Relaxed structures: Li4Sr3Si2N6

One point defect at a time was put into Li4Sr3Si2N6: Sr vacancy (16-fold site); Cu interstitial. The perfect cell has 45 atoms. Its lattice was held, and the atoms relaxed.

Li4Sr3Si2N6 (C2/m), relaxed in r2SCAN+D3(BJ)-ATM:
{"group": "C2/m", "cell": {"a": 6.095, "b": 9.604, "c": 6.167, "beta": 90.38}, "sites": [["Li", "8j", 0.1384, 0.3242, 0.8794], ["N", "4i", 0.1822, 0.5, 0.6219], ["N", "8j", 0.1988, 0.3495, 0.2039], ["Si", "4i", 0.1099, 0.5, 0.3274], ["Sr", "2a", 0, 0, 0], ["Sr", "4h", 0, 0.1918, 0.5]]}

A neutral Sr vacancy (16-fold site) in Li4Sr3Si2N6 (C2/m), 45-atom cell, spin-polarized, relaxed in r2SCAN:
{"group": "C2/m", "cell": {"a": 13.84, "b": 9.647, "c": 8.685, "beta": 108.98}, "sites": [["Li", "8j", 0.0692, 0.153, 0.2504], ["Li", "8j", 0.0873, 0.3225, 0.0548], ["Li", "8j", 0.2478, 0.1843, 0.3821], ["N", "4i", 0.02, 0, 0.6584], ["N", "4i", 0.142, 0.5, 0.6695], ["N", "4i", 0.1853, 0.5, 0.9941], ["N", "8j", 0.002, 0.3489, 0.8006], ["N", "8j", 0.1658, 0.1487, 0.5363], ["N", "8j", 0.1782, 0.1529, 0.1402], ["Si", "4i", 0.071, 0.5, 0.818], ["Si", "4i", 0.0939, 0, 0.5159], ["Si", "4i", 0.2436, 0, 0.1555], ["Sr", "4h", 0, 0.3034, 0.5], ["Sr", "4i", 0.1663, 0.5, 0.3418], ["Sr", "8j", 0.1613, 0.1815, 0.838]]}

A neutral Sr vacancy (16-fold site) in Li4Sr3Si2N6 (C2/m), 45-atom cell, spin-polarized, relaxed in PBEsol (doubtful):
{"group": "C2/m", "cell": {"a": 13.791, "b": 9.617, "c": 8.643, "beta": 109.04}, "sites": [["Li", "8j", 0.0675, 0.1524, 0.2458], ["Li", "8j", 0.0881, 0.3239, 0.055], ["Li", "8j", 0.2477, 0.1844, 0.3806], ["N", "4i", 0.0205, 0, 0.66], ["N", "4i", 0.1424, 0.5, 0.6663], ["N", "4i", 0.1857, 0.5, 0.9946], ["N", "8j", 0.0017, 0.3481, 0.7991], ["N", "8j", 0.1664, 0.1493, 0.5369], ["N", "8j", 0.1775, 0.1551, 0.138], ["Si", "4i", 0.0712, 0.5, 0.8156], ["Si", "4i", 0.0941, 0, 0.5159], ["Si", "4i", 0.242, 0, 0.1551], ["Sr", "4h", 0, 0.3028, 0.5], ["Sr", "4i", 0.166, 0.5, 0.345], ["Sr", "8j", 0.1622, 0.1817, 0.8383]]}

A neutral Sr vacancy (16-fold site) in Li4Sr3Si2N6 (C2/m), 45-atom cell, spin-polarized, relaxed in r2SCAN+D3(BJ)-ATM:
{"group": "C2/m", "cell": {"a": 13.793, "b": 9.604, "c": 8.642, "beta": 108.92}, "sites": [["Li", "8j", 0.0687, 0.1529, 0.2496], ["Li", "8j", 0.0873, 0.3224, 0.0547], ["Li", "8j", 0.2478, 0.1839, 0.3821], ["N", "4i", 0.0201, 0, 0.6591], ["N", "4i", 0.1423, 0.5, 0.6687], ["N", "4i", 0.1855, 0.5, 0.9948], ["N", "8j", 0.002, 0.3486, 0.8008], ["N", "8j", 0.1659, 0.1491, 0.5359], ["N", "8j", 0.1777, 0.1534, 0.14], ["Si", "4i", 0.0711, 0.5, 0.818], ["Si", "4i", 0.0939, 0, 0.5156], ["Si", "4i", 0.2431, 0, 0.1555], ["Sr", "4h", 0, 0.3036, 0.5], ["Sr", "4i", 0.1662, 0.5, 0.3414], ["Sr", "8j", 0.1614, 0.1816, 0.8379]]}

A neutral Cu interstitial in Li4Sr3Si2N6 (C2/m), 45-atom cell, relaxed in r2SCAN:
46
Lattice="3.0719 -4.8235 6.2008 3.0719 4.8235 6.2008 -6.1048 0 6.1768" pbc="T T T"
N -1.962 -0.095 2.437
N 1.929 -0.032 3.904
Si -2.391 -0.049 4.238
N -1.837 -1.484 5.039
N -1.888 1.421 4.985
Li 2.021 -1.507 5.396
Li 2.144 1.616 5.486
Sr -0.148 0.048 6.401
Li -2.31 1.759 6.943
Li 0.825 3.128 7.001
Li 0.933 -3.258 7.099
Li -2.195 -1.738 7.084
N -4.402 1.262 7.427
N -4.208 -1.594 7.542
N 1.818 1.447 7.52
N 1.83 -1.474 7.558
Si -3.76 -0.1 8.267
Si 2.334 0.006 8.319
N -1.978 -0.022 8.595
N 4.135 0.087 8.653
Sr -3.133 2.968 9.21
Sr -0.042 1.886 9.315
Sr 3.041 2.924 9.344
Sr -3.049 -3.081 9.374
Sr 3.056 -3.086 9.358
Sr -0.004 -1.823 9.373
N 1.971 0.032 10.116
Si -2.396 0.036 10.396
Si 3.74 -0.028 10.471
N 4.227 -1.531 11.149
N -1.88 1.503 11.131
N -1.894 -1.413 11.261
N 4.371 1.383 11.272
Li -0.836 -3.165 11.68
Li 2.25 -1.829 11.704
Li -0.729 3.028 11.716
Li 2.437 1.902 11.828
Sr 0.439 0.204 12.175
Sr -2.923 4.379 12.28
Li -2.819 -2.621 12.763
Cu -1.849 -0.776 13.115
Li -2.141 1.622 13.184
N 1.851 -1.442 13.683
N 1.948 1.461 13.773
Si 2.41 -0.028 14.518
N 1.969 -0.073 16.319

A neutral Cu interstitial in Li4Sr3Si2N6 (C2/m), 45-atom cell, relaxed in PBEsol:
46
Lattice="3.0592 -4.8085 6.1795 3.0592 4.8085 6.1795 -6.0716 0 6.1516" pbc="T T T"
N -1.941 -0.102 2.419
N 1.913 -0.005 3.891
Si -2.365 -0.042 4.221
N -1.802 -1.474 5.027
N -1.871 1.439 4.959
Li 1.998 -1.448 5.372
Li 2.131 1.6 5.466
Sr -0.164 0.075 6.393
Li 3.174 -2.681 6.483
Li -2.31 1.772 6.906
Li 0.827 3.13 6.981
Li 0.922 -3.262 7.09
Li -2.168 -1.73 7.064
N -4.405 1.267 7.375
N -4.184 -1.6 7.519
N 1.809 -1.469 7.535
N 1.817 1.461 7.496
Si -3.745 -0.09 8.229
Si 2.327 0.013 8.296
N -1.955 -0.004 8.549
N 4.142 0.076 8.62
Sr -3.105 2.946 9.182
Sr -3.025 -3.069 9.338
Sr 3.048 -3.067 9.31
Sr 0.002 -1.802 9.34
Sr -0.026 1.889 9.288
Sr 3.033 2.923 9.311
N 1.973 0.057 10.103
Si -2.368 0.046 10.355
Si 3.749 -0.027 10.443
N 4.226 -1.539 11.113
N -1.851 1.517 11.093
N -1.881 -1.416 11.216
N 4.403 1.38 11.253
Li -0.844 -3.156 11.623
Li 2.247 -1.806 11.651
Li -0.695 3.018 11.677
Li 2.434 1.885 11.779
Sr 0.419 0.193 12.15
Sr -2.883 4.319 12.229
Cu -1.859 -0.856 13.086
Li -2.113 1.586 13.142
N 1.837 -1.447 13.633
N 1.934 1.463 13.727
Si 2.394 -0.032 14.471
N 1.958 -0.082 16.274

A neutral Cu interstitial in Li4Sr3Si2N6 (C2/m), 45-atom cell, relaxed in r2SCAN+D3(BJ)-ATM:
46
Lattice="3.0664 -4.8022 6.1775 3.0664 4.8022 6.1775 -6.0765 0 6.145" pbc="T T T"
N -1.945 -0.096 2.417
N 1.92 -0.02 3.891
Si -2.373 -0.045 4.217
N -1.818 -1.476 5.02
N -1.88 1.426 4.959
Li 2.012 -1.474 5.375
Li 2.14 1.601 5.464
Sr -0.147 0.067 6.378
Li 3.224 -2.649 6.509
Li -2.306 1.764 6.903
Li 0.824 3.116 6.972
Li 0.931 -3.243 7.078
Li -2.172 -1.726 7.052
N -4.393 1.258 7.377
N -4.177 -1.595 7.509
N 1.831 -1.462 7.525
N 1.833 1.453 7.488
Si -3.74 -0.095 8.223
Si 2.34 0.012 8.288
N -1.961 -0.007 8.549
N 4.14 0.079 8.623
Sr -3.104 2.949 9.174
Sr -3.021 -3.068 9.333
Sr 3.055 -3.064 9.313
Sr 0.006 -1.804 9.337
Sr -0.026 1.88 9.279
Sr 3.046 2.915 9.315
N 1.978 0.046 10.086
Si -2.377 0.039 10.349
Si 3.745 -0.028 10.438
N 4.22 -1.532 11.111
N -1.862 1.502 11.089
N -1.884 -1.416 11.202
N 4.388 1.375 11.245
Li -0.832 -3.159 11.621
Li 2.246 -1.805 11.65
Li -0.709 3.023 11.667
Li 2.442 1.885 11.78
Sr 0.429 0.212 12.135
Sr -2.906 4.326 12.241
Cu -1.831 -0.832 13.072
Li -2.115 1.594 13.132
N 1.857 -1.438 13.623
N 1.958 1.461 13.717
Si 2.416 -0.028 14.457
N 1.977 -0.079 16.257
